Relaxed structures: TaWC2

Films of TaWC2 with (010) faces were cut to different thicknesses. Each has the bulk's composition, and bare surfaces. Indices refer to the conventional cell of the ordered crystal (C2/m). On the cubic axes of the simpler crystal in which Ta and W aren't told apart, (010) is of the type {110}. The in-plane lattice was held at the bulk's, and all atoms relaxed.

TaWC2 (C2/m), relaxed in PBEsol (GPAW):
{"group": "C2/m", "cell": {"a": 10.302, "b": 3.102, "c": 5.407, "beta": 100.17}, "sites": [["C", "2a", 0, 0, 0], ["C", "2d", 0, 0.5, 0.5], ["C", "4i", 0.2485, 0.5, 0.2475], ["Ta", "4i", 0.1229, 0.5, 0.8657], ["W", "4i", 0.1344, 0, 0.3798]]}

The (010) surface of TaWC2 (C2/m), 4.7 Å film, relaxed in PBEsol (GPAW):
24
Lattice="5.4071 0.0006 0 -1.8199 10.1401 0 0 0 16.1024" pbc="T T F"
C -0.91 5.07 6.446
C 2.704 0 6.488
C 1.001 2.551 6.463
C 2.586 7.59 6.463
Ta 4.539 1.251 6.626
Ta -0.952 8.89 6.626
W 2.737 3.786 6.727
W 0.85 6.354 6.727
C 0 0 8.051
W 1.835 1.277 8.051
C 3.644 2.489 8.051
Ta 0.025 3.807 8.051
C 1.794 5.07 8.051
Ta 3.562 6.334 8.051
C -0.057 7.652 8.051
W 1.752 8.864 8.051
W 2.737 3.786 9.376
W 0.85 6.354 9.376
Ta 4.539 1.251 9.477
Ta -0.952 8.89 9.477
C 2.704 0 9.614
C 1.001 2.551 9.64
C 2.586 7.59 9.64
C -0.91 5.07 9.656

The (010) surface of TaWC2 (C2/m), 6.2 Å film, relaxed in PBEsol (GPAW):
32
Lattice="5.4071 0.0006 0 -1.8199 10.1401 0 0 0 17.6536" pbc="T T F"
C -0.91 5.07 6.445
C 2.704 0 6.477
C 0.992 2.555 6.455
C 2.595 7.586 6.455
Ta 4.551 1.28 6.655
Ta -0.963 8.86 6.655
W 2.743 3.817 6.781
W 0.845 6.324 6.781
W 1.833 1.265 7.894
Ta 0.015 3.792 7.94
Ta 3.572 6.349 7.94
W 1.754 8.876 7.894
C 0 0 8.043
C 3.602 2.498 8.054
C 1.794 5.07 8.074
C -0.015 7.643 8.054
C 2.704 0 9.58
C 0.895 2.573 9.6
C -0.91 5.07 9.611
C 2.692 7.568 9.6
Ta 4.482 1.279 9.714
Ta -0.895 8.862 9.714
W 2.664 3.806 9.76
W 0.923 6.335 9.76
W 1.755 1.254 10.873
W 1.833 8.887 10.873
Ta -0.053 3.79 10.998
Ta 3.641 6.35 10.998
C 0 0 11.209
C 3.505 2.516 11.199
C 1.794 5.07 11.177
C 0.082 7.625 11.199

The (010) surface of TaWC2 (C2/m), 7.8 Å film, relaxed in PBEsol (GPAW):
40
Lattice="5.4071 0.0006 0 -1.8199 10.1401 0 0 0 19.2048" pbc="T T F"
C 2.704 0 6.416
C -0.91 5.07 6.402
C 0.954 2.548 6.465
C 2.633 7.592 6.465
Ta 4.478 1.253 6.643
Ta -0.891 8.887 6.643
W 2.77 3.863 6.737
W 0.818 6.277 6.737
W 1.821 1.338 7.863
W 1.766 8.802 7.863
C 0 0 8.04
C 3.589 2.523 8.044
Ta -0.017 3.792 7.98
Ta 3.604 6.348 7.98
C -0.001 7.618 8.044
C 1.794 5.07 8.082
C 2.704 0 9.602
Ta 4.483 1.23 9.602
C 0.934 2.514 9.602
W 2.674 3.709 9.602
C -0.91 5.07 9.602
W 0.913 6.432 9.602
C 2.653 7.627 9.602
Ta -0.896 8.911 9.602
C 1.794 5.07 11.123
C 0 0 11.165
C 3.589 2.523 11.161
Ta -0.017 3.792 11.225
Ta 3.604 6.348 11.225
C -0.001 7.618 11.161
W 1.821 1.338 11.342
W 1.766 8.802 11.342
W 2.77 3.863 12.467
W 0.818 6.277 12.467
Ta 4.478 1.253 12.562
Ta -0.891 8.887 12.562
C 0.954 2.548 12.74
C 2.633 7.592 12.74
C 2.704 0 12.789
C -0.91 5.07 12.803
